BaCaTiO4 (I4mm)

BaCaTiO4 was modelled from BaSrTiO4 (I4mm; itself made from Sr2TiO4 by substitution) by replacing Sr by Ca.

PBEsol: plane-wave DFT (VASP), gave the structure
PBE+U: plane-wave DFT (Quantum ESPRESSO; U = 3.5 eV on Ti 3d with ortho-atomic projectors), relaxed for itself
LDA+U: local-orbital DFT (SIESTA; U = 2.5 eV on Ti 3d), relaxed for itself
MACE-MPA-0: machine-learned potential, relaxed for itself

Computing times, on virtual CPUs of a shared server
Method | k-points | One run
PBEsol (VASP) | 6×6×6 | not given
PBE+U (Quantum ESPRESSO) | 6×6×6 | 2.5 min on 1 CPU
LDA+U (SIESTA) | 6×6×6 | not given
r2SCAN (VASP) | 6×6×6 | not given
MACE-MPA-0 | n/a | under 1 s on 1 CPU
One run is the wall time to compute the 7-atom cell from scratch, at fixed geometry with those k-points, plus any analysis of its bands, orbitals and charges, which differs between methods.

A machine-learned potential finds that this structure, once disturbed, distorts and gains at least 15 meV per atom.

The crystal is tetragonal, I4mm (No. 107), with a = 3.908 Å, c = 12.686 Å. Its sites are O 2a (0, 0, 0.8466), 2a (0, 0, 0.1593), 4b (0, 1/2, 0.4925); Ti 2a (0, 0, 0.9967); Ca 2a (0, 0, 0.3630); Ba 2a (0, 0, 0.6495). Ti has 6 O at 1.90 to 2.06 Å.

At 0 K, PBEsol finds it unstable, with imaginary vibration at the zone centre (down to 101i cm⁻¹).

Property | PBEsol | PBE+U | LDA+U | MACE-MPA-0
Band gap (eV) | 1.77 | 2.29 | 2.09 | n/a
Formation energy (eV/atom) | −3.081 | n/a | n/a | −3.097
Volume per atom (Å³) | 13.84 | 14.37 | 13.45 | 14.35
Harmonic-mean hole mass (m_e) | 1.33 | 1.39 | 1.36 | n/a
Mean electronic permittivity | 5.24 | n/a | n/a | n/a
Highest TO phonon at Γ (cm⁻¹) | 609 | n/a | n/a | 593

In PBEsol the gap is indirect; the valence edge is mainly O p; the conduction edge is mainly Ti d.